Relaxed structures from a DFT study of interstitial Li in Cu2O (Pn-3m)

They can include metastable forms and reference structures, such as a clean host or a free molecule. Learned potentials proposed many of the starting structures, and made any amorphous part.

A periodic cell (Cu36LiO18, charge +1), relaxed in r2SCAN:
55
Lattice="0 -4.2466 -8.4931 -8.4931 0 4.2466 -4.2466 8.4931 0" pbc="T T T"
Cu -0.1 -4.114 -8.444
O -3.103 0.997 -7.493
Cu -6.272 4.212 -6.462
Cu -4.235 -2.19 -6.373
Cu -2.095 -0.06 -6.381
Cu -4.133 2.089 -6.434
O -5.307 -1.071 -5.376
O -5.168 3.185 -5.385
O -1.081 -1.119 -5.273
O -9.537 3.249 -5.311
Cu -7.905 4.074 -4.591
Cu -10.518 1.921 -4.423
Cu -4.262 -0.012 -4.29
Cu -8.488 0.062 -4.255
Cu -6.279 2.17 -4.311
Cu -2.215 -2.132 -4.232
Cu -6.549 -1.719 -4.15
Cu -2.141 2.099 -4.227
Cu -4.224 4.253 -4.204
Li -10.197 4.411 -4.012
O -7.359 -3.144 -3.18
O -3.235 1.049 -3.19
O -7.445 1.211 -3.247
O -7.574 5.319 -3.196
Cu -6.436 0.098 -2.174
Cu -4.284 2.144 -2.15
Cu -8.476 -2.124 -2.11
Cu -4.369 -2.085 -2.147
Cu -2.163 0.008 -2.124
Cu -8.517 2.212 -2.131
Cu -6.445 4.308 -2.15
Cu -4.236 6.407 -2.082
Cu -10.817 4.425 -1.7
O -5.427 -1.008 -1.092
O -5.345 3.243 -1.125
O -5.302 7.498 -1.055
O -9.591 3.202 -1.014
Cu -4.295 0.016 -0.056
Cu -6.397 2.161 -0.07
Cu -4.247 4.256 -0.052
Cu -8.523 -0.01 0.003
Cu -2.107 2.093 -0.004
Cu -8.487 4.264 0.01
Cu -10.675 6.406 0.028
Cu -6.357 6.403 -0.022
O -3.178 1.01 1.03
O -7.423 1.074 1.007
O -7.421 5.351 1.045
O -11.673 5.31 1.136
Cu -6.304 -0.073 1.917
Cu -6.342 4.252 2.049
Cu -8.443 2.126 2.121
Cu -8.488 6.41 2.11
Cu -10.584 4.24 2.172
O -9.51 3.16 3.21

A periodic cell (Cu36LiO18, charge -1), relaxed in r2SCAN:
55
Lattice="0 -4.2466 -8.4931 -8.4931 0 4.2466 -4.2466 8.4931 0" pbc="T T T"
O -3.27 0.875 -7.354
Cu -4.194 -2.148 -6.474
Cu -2.112 -0.185 -6.363
Cu -6.311 0.002 -6.389
Cu -6.565 4.187 -6.396
Cu -4.464 1.89 -6.316
O -5.136 -0.99 -5.367
O -9.742 3.051 -5.371
O -5.547 3.062 -5.323
O -1.055 -1.225 -5.246
Cu -6.369 -2.05 -4.465
Cu -8.534 4.173 -4.497
Cu -2.298 -2.251 -4.287
Cu -4.397 4.155 -4.32
Cu -8.196 -4.069 -4.209
Cu -4.014 0.016 -4.245
Cu -10.765 2.036 -4.181
Cu -8.503 -0.007 -4.136
Cu -6.562 2.074 -4.141
O -2.95 1.21 -3.266
O -7.774 5.283 -3.206
O -7.079 -3.065 -3.08
O -7.484 0.99 -2.952
Cu -4.181 2.169 -2.266
Cu -6.543 4.284 -2.203
Li -9.535 5.345 -2.181
Cu -3.389 -1.552 -2.118
Cu -1.839 0.266 -2.083
Cu -8.54 2.252 -2.096
Cu -11.371 3.641 -2.119
Cu -4.294 6.412 -2.091
Cu -8.33 -2.164 -2.038
Cu -6.34 -0.144 -2.033
O -5.341 3.206 -1.264
O -5.256 -1.386 -1.168
O -9.555 3.556 -1.238
O -5.115 7.627 -0.946
Cu -4.209 -0.188 -0.165
Cu -6.371 2.175 -0.122
Cu -2.112 2.161 -0.066
Cu -10.518 2.404 -0.105
Cu -4.275 4.165 -0.085
Cu -8.456 -0.091 0.004
Cu -8.396 4.234 0.049
Cu -6.278 6.483 0
Cu -10.686 6.38 0.095
O -3.224 1.01 0.878
O -7.428 1.125 0.972
O -11.86 5.262 1.037
O -7.347 5.367 1.071
Cu -6.433 -0.031 2.027
Cu -8.411 2.223 2.108
Cu -10.689 4.289 2.11
Cu -8.576 6.305 2.09
O -9.529 3.278 3.157

A periodic cell (Cu36LiO18, atomic moments summing to 0.9 μB), relaxed in r2SCAN:
55
Lattice="0 -4.2466 -8.4931 -8.4931 0 4.2466 -4.2466 8.4931 0" pbc="T T T"
O -3.249 0.902 -7.36
Cu -4.211 -2.147 -6.465
Cu -6.31 0.006 -6.398
Cu -6.534 4.188 -6.409
Cu -2.119 -0.165 -6.347
Cu -4.451 1.901 -6.333
O -5.166 -1.007 -5.354
O -9.709 3.059 -5.361
O -5.506 3.077 -5.332
O -1.063 -1.214 -5.242
Cu -8.502 4.163 -4.473
Cu -6.37 -2.066 -4.436
Cu -2.29 -2.245 -4.275
Cu -4.382 4.167 -4.31
Cu -8.247 -4.08 -4.213
Cu -8.492 -0.012 -4.151
Cu -4.052 0.024 -4.25
Cu -10.741 2.049 -4.187
Cu -6.513 2.065 -4.159
O -2.985 1.207 -3.265
O -7.75 5.292 -3.19
O -7.125 -3.095 -3.085
O -7.463 0.994 -2.986
Cu -4.187 2.187 -2.246
Cu -6.528 4.274 -2.213
Li -9.546 5.334 -2.188
Cu -8.367 -2.164 -2.059
Cu -3.456 -1.528 -2.127
Cu -1.87 0.252 -2.107
Cu -8.522 2.23 -2.093
Cu -11.344 3.643 -2.119
Cu -4.276 6.419 -2.112
Cu -6.334 -0.136 -2.041
O -5.252 -1.378 -1.173
O -5.346 3.219 -1.237
O -9.552 3.519 -1.228
O -5.14 7.615 -0.986
Cu -4.246 -0.176 -0.138
Cu -2.13 2.147 -0.068
Cu -6.378 2.175 -0.108
Cu -10.517 2.368 -0.105
Cu -4.271 4.192 -0.081
Cu -8.457 -0.083 0.004
Cu -6.284 6.494 -0.016
Cu -8.415 4.226 0.07
Cu -10.672 6.392 0.098
O -3.235 1.007 0.894
O -7.42 1.113 0.988
O -11.832 5.264 1.034
O -7.338 5.373 1.048
Cu -6.411 -0.029 2.042
Cu -8.42 2.208 2.111
Cu -10.679 4.279 2.113
Cu -8.555 6.314 2.083
O -9.534 3.26 3.166

A periodic cell (Cu36LiO18, charge +1), relaxed in r2SCAN:
55
Lattice="0 -4.2466 -8.4931 -8.4931 0 4.2466 -4.2466 8.4931 0" pbc="T T T"
O -3.36 1.1 -7.47
Cu -2.225 0.096 -6.411
Cu -4.163 -2.155 -6.307
Cu -6.306 0.026 -6.343
Cu -4.307 2.152 -6.275
Cu -6.315 4.125 -6.177
O -1.071 -0.905 -5.372
O -5.19 -1.002 -5.288
O -9.592 3.184 -5.268
O -5.212 3.172 -5.008
Cu -4.306 4.927 -4.848
Cu -6.328 -2.066 -4.295
Cu -2.114 -2.005 -4.288
Cu -10.731 2.138 -4.26
Cu -8.522 -0.039 -4.217
Cu -4.187 0.134 -4.211
Cu -6.516 2.092 -4.246
Cu -8.524 4.294 -4.225
O -7.517 -3.096 -3.327
O -3.244 1.355 -3.159
Li -4.247 3.186 -3.155
O -7.477 5.454 -3.214
O -7.476 1.004 -3.108
O -3.331 5.058 -3.122
Cu -8.538 -1.921 -2.304
Cu -2.171 0.153 -2.198
Cu -8.526 2.19 -2.151
Cu -10.725 4.358 -2.192
Cu -4.343 6.298 -2.167
Cu -4.32 -2.085 -2.066
Cu -6.516 4.328 -2.094
Cu -6.391 -0.033 -2.001
Cu -4.282 1.432 -1.474
O -5.242 3.186 -1.341
O -9.585 3.325 -1.153
O -5.404 7.46 -1.183
O -5.419 -1.169 -0.885
Cu -6.305 2.19 -0.153
Cu -0.062 0.033 -0.137
Cu -4.337 4.25 -0.112
Cu -6.404 6.375 -0.053
Cu -8.492 0.152 -0.037
Cu -2.16 1.999 0.032
Cu -10.482 2.156 -0.029
Cu -8.482 4.292 -0.02
Cu -10.736 6.218 0.149
Cu -4.287 -0.211 0.25
O -7.33 1.152 1.006
O -7.408 5.313 1.095
O -3.134 0.91 1.195
Cu -6.359 0.036 2.126
Cu -8.467 2.14 2.083
Cu -10.507 4.286 2.183
Cu -8.502 6.327 2.202
O -9.565 3.095 3.231

A periodic cell (Cu80LiO40, charge +1), relaxed in r2SCAN:
121
Lattice="4.2466 8.4931 8.4931 8.4931 -4.2466 8.4931 4.2466 8.4931 -8.4931" pbc="T T T"
Cu 6.404 10.709 -4.314
Cu 6.256 6.3 -4.241
Cu 4.301 8.477 -4.202
Li 8.515 7.407 -3.168
O 5.314 9.675 -3.223
O 5.308 5.187 -3.101
Cu 8.516 10.479 -2.183
Cu 6.412 12.772 -2.192
Cu 4.261 6.326 -2.091
Cu 6.258 8.54 -2.105
Cu 2.132 4.179 -2.045
Cu 6.431 4.181 -2.026
Cu 8.527 5.677 -1.419
O 7.528 7.401 -1.368
O 7.488 11.658 -1.192
O 3.204 3.147 -0.955
Cu 6.459 6.423 -0.169
Cu 8.488 8.405 -0.131
Cu 4.295 8.513 -0.053
Cu 6.411 10.635 -0.098
Cu 4.316 4.266 0.024
Cu 10.596 10.519 -0.005
Cu 8.509 12.677 -0.045
Cu 8.507 16.907 0.006
Cu 2.138 2.018 0.058
Cu 10.613 6.224 0.089
Cu 8.542 4.024 0.258
O 5.199 1.071 1.025
O 5.462 5.361 0.994
O 9.517 9.423 1.024
O 5.363 9.585 0.994
O 1.143 0.868 1.126
O 9.573 13.697 1.061
O 9.607 5.175 1.245
Cu 4.204 2.336 1.945
Cu 4.353 6.415 2.032
Cu 12.807 6.253 2.121
Cu 10.619 8.406 2.098
Cu 6.402 8.5 2.061
Cu 8.492 10.539 2.078
Cu 6.392 12.747 2.099
Cu 8.451 2.09 2.198
Cu 6.378 4.23 2.154
Cu 8.514 6.309 2.198
Cu 10.657 12.71 2.183
Cu 8.567 14.759 2.182
Cu 2.173 -0.142 2.304
Cu 10.719 4.115 2.254
O 3.185 3.347 3.12
O 11.746 7.379 3.138
O 7.466 11.655 3.129
O 7.419 7.426 3.159
O 7.31 3.078 3.284
O 11.78 3.052 3.302
O 11.748 11.728 3.305
O 3.285 -1.069 3.501
Cu 4.194 0.692 3.634
Cu 8.495 -0.027 4.244
Cu 4.272 4.339 4.232
Cu 10.657 6.337 4.209
Cu 6.378 6.361 4.247
Cu 8.502 8.486 4.211
Cu 12.76 8.51 4.183
Cu 6.406 10.606 4.212
Cu 6.307 1.929 4.35
Cu 10.641 2.027 4.324
Cu 8.435 4.161 4.28
Cu 10.655 10.62 4.293
Cu 8.507 12.65 4.279
Cu 12.789 12.87 4.321
O 9.559 5.269 5.242
O 13.844 9.583 5.225
O 5.234 0.739 5.323
O 5.335 9.546 5.271
O 9.534 9.557 5.298
O 13.746 14.096 5.338
O 9.549 0.978 5.372
O 5.326 5.332 5.36
Cu 10.62 4.24 6.338
Cu 8.492 6.311 6.328
Cu 6.361 8.446 6.341
Cu 14.839 12.907 6.299
Cu 8.515 -2.182 6.382
Cu 6.527 -0.009 6.431
Cu 8.451 2.051 6.397
Cu 6.368 4.22 6.4
Cu 4.213 6.421 6.356
Cu 12.724 6.452 6.355
Cu 10.596 8.501 6.37
Cu 8.476 10.597 6.403
Cu 12.795 10.57 6.365
O 11.694 3.201 7.411
O 7.405 7.35 7.397
O 15.849 11.755 7.361
O 7.442 -1.201 7.517
O 7.418 3.144 7.472
O 11.657 7.464 7.463
O 11.765 11.588 7.509
Cu 8.433 8.454 8.448
Cu 8.481 -0.061 8.521
Cu 10.602 2.159 8.463
Cu 8.456 4.249 8.531
Cu 6.363 6.288 8.481
Cu 10.562 6.403 8.503
Cu 12.754 8.518 8.511
Cu 10.604 10.583 8.517
Cu 14.865 10.638 8.465
O 9.479 1.136 9.499
O 9.478 5.372 9.586
O 13.808 9.6 9.577
Cu 10.571 0.101 10.547
Cu 12.781 6.407 10.531
Cu 10.608 4.3 10.581
Cu 10.542 8.529 10.59
Cu 8.489 2.183 10.65
Cu 8.479 6.401 10.76
O 11.723 3.206 11.566
O 11.703 7.475 11.576
Cu 10.646 2.179 12.659
Cu 12.738 4.28 12.675
Cu 10.783 6.327 12.699

A periodic cell (Cu80LiO40, charge -1), relaxed in r2SCAN:
121
Lattice="4.2466 8.4931 8.4931 8.4931 -4.2466 8.4931 4.2466 8.4931 -8.4931" pbc="T T T"
Cu 5.629 7.838 -6.359
Cu 6.463 6.583 -4.326
Cu 6.292 10.655 -4.136
O 5.508 5.364 -3.278
O 5.168 9.529 -3.183
Cu 4.39 6.333 -2.16
Cu 8.607 6.436 -2.202
Cu 6.365 8.542 -2.179
Cu 8.5 10.606 -2.165
Cu 2.159 4.272 -2.093
Cu 6.452 4.255 -2.128
O 7.545 7.537 -1.175
O 7.328 11.618 -1.158
O 3.337 3.289 -1.082
Cu 2.143 2.167 -0.201
Cu 6.492 6.476 -0.102
Cu 8.384 12.646 -0.059
Cu 0.197 0.077 0.037
Cu 6.172 2.054 0.031
Cu 8.501 4.218 -0.003
Cu 4.41 4.326 0.028
Cu 10.696 6.39 0.004
Cu 4.266 8.443 -0.003
Cu 8.571 8.54 -0.018
Cu 6.297 10.586 -0.033
Cu 10.608 10.646 0.028
O 9.585 5.326 1.011
O 5.48 5.461 1.046
O 1.402 1.067 1.104
O 4.97 1.065 1.1
O 5.283 9.534 1.089
O 9.594 9.557 1.127
O 9.415 13.644 1.082
Li 3.182 1.072 2.087
Cu 8.546 2.144 2.102
Cu 4.986 2.793 2.127
Cu 10.57 4.223 2.117
Cu 6.631 4.481 2.141
Cu 12.915 6.299 2.101
Cu 4.316 6.427 2.102
Cu 8.534 6.385 2.106
Cu 10.668 8.443 2.131
Cu 6.376 8.487 2.146
Cu 10.585 12.675 2.131
Cu 2.216 4.09 2.15
Cu 8.512 10.622 2.178
Cu 8.252 14.623 2.163
O 3.163 -0.692 3.079
O 3.22 2.832 3.082
O 11.738 7.312 3.119
O 11.524 3.079 3.211
O 7.583 3.275 3.2
O 7.425 7.388 3.201
O 7.456 11.744 3.199
O 11.732 11.713 3.207
Cu 8.437 0.02 4.221
Cu 6.442 2.21 4.216
Cu 4.168 4.052 4.171
Cu 12.659 4.164 4.211
Cu 6.283 6.343 4.231
Cu 12.725 8.442 4.201
Cu 8.5 8.474 4.222
Cu 10.658 10.631 4.246
Cu 6.381 10.655 4.216
Cu 8.598 12.781 4.236
Cu 10.481 2.077 4.337
Cu 8.602 4.278 4.347
Cu 10.661 6.34 4.26
Cu 12.811 12.756 4.276
Cu 4.321 -0.01 4.361
O 5.132 5.267 5.216
O 5.298 9.58 5.241
O 5.439 1.108 5.331
O 9.576 9.541 5.264
O 13.695 9.579 5.289
O 13.928 13.798 5.308
O 9.447 1.003 5.413
O 9.625 5.356 5.43
Cu 6.241 4.28 6.331
Cu 6.303 8.48 6.33
Cu 14.769 8.466 6.293
Cu 8.557 10.645 6.334
Cu 8.576 -2.104 6.406
Cu 6.472 0.052 6.432
Cu 8.433 2.163 6.433
Cu 10.648 4.194 6.436
Cu 8.421 6.342 6.407
Cu 12.616 6.316 6.419
Cu 4.183 6.368 6.36
Cu 10.536 8.473 6.422
Cu 12.653 10.605 6.415
Cu 14.962 12.765 6.432
O 11.751 3.081 7.412
O 7.348 3.274 7.43
O 7.261 7.342 7.42
O 7.541 -1.021 7.487
O 11.556 7.372 7.495
O 11.594 11.616 7.538
O 16.023 11.738 7.537
Cu 8.46 8.451 8.307
Cu 6.207 6.295 8.539
Cu 12.662 8.455 8.488
Cu 14.862 10.641 8.477
Cu 8.622 0.012 8.567
Cu 10.716 2.067 8.55
Cu 8.392 4.284 8.563
Cu 10.485 6.338 8.582
O 13.773 9.533 9.489
O 9.677 1.044 9.677
O 9.426 5.312 9.691
Cu 12.696 6.397 10.586
Cu 8.406 6.53 10.649
Cu 14.825 8.475 10.589
Cu 10.436 8.555 10.58
Cu 8.566 2.123 10.679
Cu 10.561 4.24 10.676
O 11.622 7.529 11.573
O 11.663 3.141 11.673
Cu 10.582 2.108 12.75
Cu 12.726 4.244 12.7
Cu 10.645 6.422 12.687

A periodic cell (Cu80LiO40, atomic moments summing to 0.9 μB), relaxed in r2SCAN:
121
Lattice="4.2466 8.4931 8.4931 8.4931 -4.2466 8.4931 4.2466 8.4931 -8.4931" pbc="T T T"
Cu 5.648 7.846 -6.357
Cu 6.472 6.582 -4.317
Cu 6.306 10.67 -4.127
O 5.494 5.38 -3.278
O 5.184 9.534 -3.187
Cu 4.377 6.352 -2.161
Cu 8.607 6.447 -2.188
Cu 6.379 8.551 -2.177
Cu 8.501 10.626 -2.167
Cu 2.159 4.287 -2.103
Cu 6.441 4.266 -2.135
O 7.546 7.547 -1.159
O 3.313 3.296 -1.071
O 7.34 11.638 -1.149
Cu 2.127 2.183 -0.176
Cu 6.492 6.482 -0.091
Cu 8.394 12.674 -0.056
Cu 0.191 0.087 0.043
Cu 6.182 2.063 0.032
Cu 8.493 4.234 -0.008
Cu 4.394 4.331 0.029
Cu 10.682 6.411 -0.001
Cu 4.268 8.458 0.011
Cu 8.563 8.559 -0.002
Cu 6.309 10.606 -0.025
Cu 10.613 10.664 0.04
O 9.573 5.348 1.009
O 5.462 5.466 1.042
O 1.385 1.073 1.12
O 4.983 1.079 1.107
O 5.286 9.557 1.091
O 9.588 9.583 1.135
O 9.426 13.674 1.087
Li 3.185 1.085 2.096
Cu 8.534 2.172 2.086
Cu 4.977 2.803 2.124
Cu 10.57 4.25 2.105
Cu 6.618 4.495 2.132
Cu 12.899 6.317 2.101
Cu 4.312 6.441 2.109
Cu 8.526 6.406 2.108
Cu 6.379 8.509 2.147
Cu 10.662 8.468 2.137
Cu 10.59 12.694 2.137
Cu 8.249 14.655 2.147
Cu 2.209 4.107 2.16
Cu 8.502 10.651 2.178
O 3.165 -0.698 3.084
O 3.227 2.858 3.089
O 11.73 7.332 3.124
O 11.533 3.113 3.197
O 7.57 3.296 3.19
O 7.425 7.411 3.205
O 11.726 11.721 3.212
O 7.441 11.77 3.197
Cu 8.441 0.033 4.222
Cu 6.444 2.23 4.216
Cu 4.172 4.073 4.178
Cu 12.664 4.183 4.212
Cu 6.296 6.361 4.239
Cu 8.494 8.497 4.234
Cu 12.726 8.455 4.206
Cu 6.376 10.678 4.223
Cu 8.582 12.802 4.236
Cu 10.502 2.096 4.323
Cu 8.588 4.3 4.34
Cu 10.664 6.352 4.268
Cu 10.651 10.645 4.258
Cu 12.802 12.764 4.283
Cu 4.318 -0.002 4.366
O 5.154 5.273 5.221
O 5.433 1.129 5.319
O 5.306 9.597 5.256
O 9.569 9.558 5.284
O 13.702 9.59 5.293
O 13.92 13.807 5.317
O 9.462 1.027 5.395
O 9.629 5.355 5.428
Cu 6.266 4.286 6.333
Cu 6.313 8.495 6.338
Cu 14.778 8.484 6.3
Cu 8.545 10.659 6.35
Cu 8.565 -2.089 6.406
Cu 6.471 0.069 6.413
Cu 8.444 2.169 6.428
Cu 10.654 4.205 6.447
Cu 8.436 6.346 6.414
Cu 12.626 6.326 6.406
Cu 4.197 6.378 6.361
Cu 10.543 8.479 6.419
Cu 12.651 10.615 6.412
Cu 14.968 12.779 6.434
O 11.752 3.095 7.429
O 7.363 3.275 7.435
O 7.278 7.356 7.422
O 7.527 -1.003 7.479
O 11.571 7.38 7.49
O 11.588 11.632 7.528
O 16.031 11.747 7.532
Cu 8.466 8.46 8.322
Cu 6.218 6.315 8.538
Cu 12.66 8.478 8.485
Cu 14.86 10.663 8.473
Cu 8.605 0.024 8.568
Cu 10.706 2.081 8.56
Cu 8.407 4.287 8.566
Cu 10.496 6.348 8.578
O 13.765 9.558 9.481
O 9.667 1.048 9.678
O 9.437 5.323 9.69
Cu 12.695 6.415 10.59
Cu 14.818 8.509 10.588
Cu 10.453 8.565 10.574
Cu 8.558 2.131 10.682
Cu 10.57 4.254 10.68
Cu 8.412 6.527 10.655
O 11.619 7.537 11.584
O 11.671 3.16 11.685
Cu 12.737 4.252 12.721
Cu 10.637 6.434 12.7
Cu 10.588 2.122 12.755

A periodic cell (Cu36LiO18, charge +1), relaxed in r2SCAN:
55
Lattice="0 -4.2466 -8.4931 -8.4931 0 4.2466 -4.2466 8.4931 0" pbc="T T T"
Cu -4.238 4.229 -8.44
O -3.261 0.921 -7.569
Cu -2.116 -0.035 -6.458
Cu -4.206 1.976 -6.38
Cu -6.314 -0.072 -6.324
Cu -6.216 4.112 -6.255
Cu -4.029 -2.175 -6.103
O -9.647 3.211 -5.356
O -1.025 -1.018 -5.319
O -5.233 -1.083 -5.202
O -5.177 3.019 -5.209
Cu -8.57 -0.075 -4.286
Cu -10.721 2.083 -4.34
Cu -6.341 -2.147 -4.167
Cu -2.107 -2.051 -4.239
Cu -6.37 2.016 -4.225
Cu -8.564 4.236 -4.242
Cu -4.214 4.222 -4.199
Cu -4.231 0.06 -4.143
O -7.512 0.983 -3.211
O -7.499 5.392 -3.237
O -7.376 -3.256 -3.107
O -3.225 1.2 -3.078
Cu -8.868 2.092 -2.53
Cu -6.426 4.344 -2.181
Cu -8.437 -2.138 -2.08
Cu -4.254 -2.055 -2.076
Cu -6.385 -0.022 -2.142
Cu -4.448 2.167 -2.059
Cu -10.508 4.183 -2.065
Cu -4.32 6.411 -2.101
Cu -2.169 0.093 -2.038
O -5.259 -0.942 -0.993
O -9.399 3.122 -1.008
O -5.698 3.098 -1.028
O -5.367 7.464 -1.009
Li -7.574 2.508 -0.476
Cu -4.49 4.195 -0.081
Cu -8.421 -0.035 0.044
Cu -8.805 4.631 0.027
Cu -10.62 6.463 0.013
Cu -4.08 -0.026 0.12
Cu -2.087 2.076 0.058
Cu -10.615 2.189 0.052
Cu -6.397 6.368 0.071
Cu -5.484 1.943 0.545
O -7.371 1.226 0.93
O -7.418 5.259 1.145
O -11.718 5.405 1.06
O -3.009 1.006 1.25
Cu -6.402 0.104 2.064
Cu -8.492 2.081 2.141
Cu -10.651 4.281 2.071
Cu -8.509 6.367 2.154
O -9.646 3.137 3.121

A periodic cell (Cu36LiO18, charge +1), relaxed in r2SCAN:
55
Lattice="0 -4.2466 -8.4931 -8.4931 0 4.2466 -4.2466 8.4931 0" pbc="T T T"
Cu -0.213 -4.135 -8.378
O -3.149 1.048 -7.471
Cu -4.275 -2.137 -6.358
Cu -2.125 -0.007 -6.373
Cu -4.187 2.133 -6.411
Cu -6.343 4.235 -6.388
O -1.079 -1.068 -5.302
O -5.323 -1.049 -5.31
O -9.528 3.21 -5.322
O -5.23 3.197 -5.337
Cu -10.504 1.908 -4.388
Cu -8.049 4.035 -4.415
Cu -4.243 0.003 -4.256
Cu -6.303 2.14 -4.271
Li -10.419 4.44 -4.253
Cu -2.128 -2.128 -4.231
Cu -8.515 0.032 -4.234
Cu -2.128 2.105 -4.222
Cu -4.216 4.258 -4.215
Cu -6.569 -1.687 -4.083
O -7.411 -3.155 -3.186
O -3.191 1.047 -3.166
O -7.441 1.145 -3.212
O -7.439 5.297 -3.185
Cu -4.278 -2.131 -2.154
Cu -8.495 -2.107 -2.121
Cu -2.132 -0.015 -2.108
Cu -6.399 0.059 -2.145
Cu -4.249 2.118 -2.113
Cu -8.526 2.171 -2.139
Cu -6.364 4.26 -2.116
Cu -4.21 6.387 -2.098
Cu -10.791 4.367 -1.816
O -5.35 -1.056 -1.114
O -5.316 3.181 -1.063
O -9.594 3.19 -1.042
O -5.295 7.441 -1.049
Cu -8.519 0.005 0.001
Cu -4.274 -0.018 -0.03
Cu -6.382 2.122 -0.008
Cu -2.148 2.081 0.019
Cu -8.497 4.235 -0.001
Cu -4.247 4.238 -0.007
Cu -10.613 6.364 -0.005
Cu -6.366 6.362 -0.021
O -7.428 5.307 1.043
O -7.43 1.048 1.052
O -3.227 1.028 1.079
O -11.639 5.304 1.108
Cu -6.262 -0.169 1.807
Cu -6.358 4.255 2.1
Cu -8.483 6.373 2.103
Cu -8.471 2.091 2.154
Cu -10.587 4.222 2.167
O -9.542 3.136 3.226

A periodic cell (Cu36LiO18, charge +1), relaxed in r2SCAN:
55
Lattice="0 -4.2466 -8.4931 -8.4931 0 4.2466 -4.2466 8.4931 0" pbc="T T T"
Cu -0.048 -4.201 -8.461
O -3.129 1.027 -7.251
Cu -2.214 -0.688 -6.872
Cu -4.295 -2.191 -6.492
Cu -4.399 2.171 -6.515
Cu -6.396 4.267 -6.432
O -5.381 -1.142 -5.408
Li -2.152 1.219 -5.397
O -1.069 -0.874 -5.325
O -9.576 3.122 -5.303
O -5.239 3.333 -5.344
Cu -6.406 -2.183 -4.267
Cu -2.064 -2.066 -4.304
Cu -4.373 -0.03 -4.326
Cu -6.277 2.19 -4.332
Cu -8.446 4.189 -4.291
Cu -8.449 0.011 -4.239
Cu -10.627 2.082 -4.183
Cu -4.162 4.319 -4.189
O -3.103 1.095 -3.565
O -7.32 1.113 -3.273
O -7.315 5.257 -3.279
O -7.449 -3.186 -3.106
Cu -2.167 0.102 -2.293
Cu -4.148 2.099 -2.343
Cu -6.323 -0.041 -2.239
Cu -8.289 2.22 -2.159
Cu -6.25 4.207 -2.175
Cu -8.476 6.247 -2.246
Cu -8.483 -2.025 -2.081
Cu -10.618 4.183 -2.101
Cu -4.331 6.511 -2.082
O -5.349 -1.217 -1.207
O -9.624 2.965 -1.098
O -5.117 3.159 -1.141
O -5.439 7.585 -1.077
Cu -2.171 1.96 -0.169
Cu -4.327 -0.118 -0.146
Cu -6.252 2.136 -0.087
Cu -8.512 4.109 -0.116
Cu -6.434 6.396 -0.059
Cu -8.325 0 -0.012
Cu -10.658 6.39 0.012
Cu -4.149 4.226 0.057
Cu -10.513 2.764 0.673
O -3.272 0.939 0.922
O -7.497 5.26 0.942
O -7.333 1.143 1.05
O -11.691 5.429 1.204
Cu -6.412 4.218 2.021
Cu -6.35 0.007 2.136
Cu -8.444 2.174 2.121
Cu -8.53 6.319 2.068
Cu -10.607 4.439 2.341
O -9.547 3.179 3.227

A periodic cell (Cu36LiO18, charge -1), relaxed in r2SCAN:
55
Lattice="0 -4.2466 -8.4931 -8.4931 0 4.2466 -4.2466 8.4931 0" pbc="T T T"
O -3.002 0.876 -7.649
Cu -3.992 -2.28 -6.459
Cu -2.042 -0.199 -6.469
Cu -4.058 1.834 -6.493
Cu -6.048 4.037 -6.526
O -5.288 -1.502 -5.398
O -5.155 2.809 -5.41
O -1.042 -1.274 -5.329
O -9.447 3.423 -5.198
Cu -7.542 3.937 -4.572
Cu -8.348 -4.199 -4.312
Li -5.386 -3.268 -4.274
Cu -2.261 -2.213 -4.262
Cu -4.363 -0.233 -4.326
Cu -6.31 1.819 -4.281
Cu -10.511 2.184 -4.299
Cu -4.372 4.088 -4.311
Cu -8.615 0.262 -4.209
Cu -2.314 2.072 -4.11
Cu -6.701 -1.193 -3.958
O -7.146 -3.118 -3.373
O -3.414 0.915 -3.18
O -7.798 5.378 -3.21
O -7.6 1.279 -2.992
Cu -8.329 -2.16 -2.227
Cu -4.43 2.111 -2.167
Cu -2.251 -0.027 -2.087
Cu -6.692 4.338 -2.099
Cu -4.37 6.411 -2.138
Cu -4.375 -2.017 -1.956
Cu -10.758 4.343 -1.951
Cu -6.519 0.17 -1.919
Cu -8.663 2.296 -1.895
O -5.502 3.248 -1.146
O -5.337 7.5 -1.005
O -5.415 -0.928 -0.861
O -9.771 3.285 -0.793
Cu -1.924 2.169 -0.131
Cu -4.275 4.197 -0.14
Cu -8.574 -0.108 -0.001
Cu -6.522 2.151 -0.03
Cu -6.369 6.351 0.042
Cu -4.117 0.016 0.053
Cu -8.517 4.299 0.146
Cu -10.751 6.388 0.076
O -2.826 0.996 0.959
O -11.922 5.277 0.999
O -7.514 0.993 1.05
O -7.364 5.295 1.211
Cu -6.402 -0.161 2.012
Cu -8.493 2.199 2.066
Cu -6.328 4 2.119
Cu -10.768 4.295 2.061
Cu -8.382 6.477 2.269
O -9.511 3.391 3.065
